Computed properties of TaCo7 (Fm-3m)

TaCo7 was built from TaNi7 (Fm-3m) by replacing Ni by Pd, then replacing Pd by Co.

r2SCAN: meta-GGA DFT (VASP), gave the structure
PBEsol: plane-wave DFT (GPAW), relaxed for itself
PBEsol+SOC: plane-wave DFT (VASP), at the r2SCAN geometry
PET-OMat-S: machine-learned potential, relaxed for itself

Computing times, on virtual CPUs of a shared Intel Xeon server
Method | k-points | One run
r2SCAN (VASP) | 8×8×8 | not given
r2SCAN (GPAW) | 8×8×8 | 4.7 min on 8 CPUs
PBEsol (GPAW) | 8×8×8 | 1.7 min on 8 CPUs
PBEsol+SOC (VASP) | 8×8×8 | not given
OFR2 (VASP) | 8×8×8 | not given
HSE06 (VASP) | 6×6×6 | not given
HSE03 (VASP) | 6×6×6 | not given
PET-OMat-S | n/a | under 1 s on 1 CPU
PBEsol+DMFT (w2dynamics) | 14×14×14 | not given
One run is the wall time to compute the 8-atom cell from scratch, at fixed geometry with those k-points, plus any analysis of its bands, orbitals and charges, which differs between methods. HSE06 (VASP) takes its exact exchange from every second k-point along each axis. HSE03 (VASP) takes its exact exchange from every second k-point along each axis. DMFT's k-points and times are for primitive cells, which can have fewer atoms, and one run covers its bands and all the iterations of its loop.

r2SCAN tends to overstate a metal's moments. The density of states is a broadened average over interpolated bands, and can be 20% or more from the value at the Fermi level itself. The spins were started parallel, and another order may lie lower.

data_TaCo7
_symmetry_space_group_name_H-M 'Fm-3m'
_symmetry_Int_Tables_number 225
_cell_length_a 7.172
_cell_length_b 7.172
_cell_length_c 7.172
_cell_angle_alpha 90
_cell_angle_beta 90
_cell_angle_gamma 90
loop_
_atom_site_label
_atom_site_fract_x
_atom_site_fract_y
_atom_site_fract_z
Co1 0 0 0.5
Co2 0 0.25 0.25
Ta1 0 0 0

Property | r2SCAN | PBEsol | PBEsol+SOC | PET-OMat-S
Formation energy (eV/atom) | 0.026 | −0.024 | n/a | −0.014
Spin moment per atom (μB) | 1.21 | 1.06 | 1.10 | n/a
Volume per atom (Å³) | 11.53 | 11.23 | n/a | 11.57
Bulk modulus (GPa) | n/a | n/a | n/a | 178
Density of states at E_F (states/eV per atom) | 0.72 | 1.13 | 1.14 | n/a

It has no band gap in r2SCAN, and the states at the Fermi level are mainly Co d. Dynamical mean-field theory (PBEsol+DMFT in w2dynamics; U = 7.3 eV and J = 0.88 eV on Co d) describes the paramagnet at 600 K. Such results depend on U and J. The paramagnet is a Fermi liquid. It has a mass enhancement of 1.9 and unscreened d moments of up to 0.8 μB.

At 0 K, PET-OMat-S finds no imaginary vibration in a supercell of 64 atoms. In r2SCAN it is unstable against its elements.